Relaxed structures: CaAg

In CaAg, a fraction x of the Ag atoms was replaced by Cd. Every composition used one cell of 8 atoms with 4 of these sites, and the atoms and the lattice relaxed.

CaAg (Pm-3m), relaxed in HISS:
{"group": "Pm-3m", "cell": {"a": 3.767}, "sites": [["Ag", "1b", 0.5, 0.5, 0.5], ["Ca", "1a", 0, 0, 0]]}

Ca4CdAg3 (Im-3m), relaxed in PBEsol:
{"group": "Im-3m", "cell": {"a": 7.348}, "sites": [["Ag", "6b", 0, 0, 0.5], ["Ca", "8c", 0.25, 0.25, 0.25], ["Cd", "2a", 0, 0, 0]]}

Ca4CdAg3 (Im-3m), relaxed in HISS:
{"group": "Im-3m", "cell": {"a": 7.588}, "sites": [["Ag", "6b", 0, 0, 0.5], ["Ca", "8c", 0.25, 0.25, 0.25], ["Cd", "2a", 0, 0, 0]]}

Ca4CdAg3 (Im-3m), relaxed in HSE06:
{"group": "Im-3m", "cell": {"a": 7.558}, "sites": [["Ag", "6b", 0, 0, 0.5], ["Ca", "8c", 0.25, 0.25, 0.25], ["Cd", "2a", 0, 0, 0]]}

Ca2CdAg (P4/mmm), relaxed in r2SCAN:
{"group": "P4/mmm", "cell": {"a": 5.312, "c": 3.748}, "sites": [["Ag", "1b", 0, 0, 0.5], ["Ca", "2f", 0, 0.5, 0], ["Cd", "1d", 0.5, 0.5, 0.5]]}

Ca2CdAg (P4/mmm), relaxed in PBEsol:
{"group": "P4/mmm", "cell": {"a": 5.241, "c": 3.707}, "sites": [["Ag", "1b", 0, 0, 0.5], ["Ca", "2f", 0, 0.5, 0], ["Cd", "1d", 0.5, 0.5, 0.5]]}

Ca2CdAg (P4/mmm), relaxed in HISS:
{"group": "P4/mmm", "cell": {"a": 5.401, "c": 3.82}, "sites": [["Ag", "1b", 0, 0, 0.5], ["Ca", "2f", 0, 0.5, 0], ["Cd", "1d", 0.5, 0.5, 0.5]]}

Ca2CdAg (P4/mmm), relaxed in HSE06:
{"group": "P4/mmm", "cell": {"a": 5.376, "c": 3.811}, "sites": [["Ag", "1b", 0, 0, 0.5], ["Ca", "2f", 0, 0.5, 0], ["Cd", "1d", 0.5, 0.5, 0.5]]}

Ca4Cd3Ag (Im-3m), relaxed in PBEsol:
{"group": "Im-3m", "cell": {"a": 7.478}, "sites": [["Ag", "2a", 0, 0, 0], ["Ca", "8c", 0.25, 0.25, 0.25], ["Cd", "6b", 0, 0, 0.5]]}

Ca4Cd3Ag (Im-3m), relaxed in HISS:
{"group": "Im-3m", "cell": {"a": 7.686}, "sites": [["Ag", "2a", 0, 0, 0], ["Ca", "8c", 0.25, 0.25, 0.25], ["Cd", "6b", 0, 0, 0.5]]}

Ca4Cd3Ag (Im-3m), relaxed in HSE06:
{"group": "Im-3m", "cell": {"a": 7.667}, "sites": [["Ag", "2a", 0, 0, 0], ["Ca", "8c", 0.25, 0.25, 0.25], ["Cd", "6b", 0, 0, 0.5]]}

CaCd (Pm-3m), relaxed in HISS:
{"group": "Pm-3m", "cell": {"a": 3.87}, "sites": [["Ca", "1a", 0, 0, 0], ["Cd", "1b", 0.5, 0.5, 0.5]]}

CaCd (Pm-3m), relaxed in HSE06:
{"group": "Pm-3m", "cell": {"a": 3.863}, "sites": [["Ca", "1a", 0, 0, 0], ["Cd", "1b", 0.5, 0.5, 0.5]]}
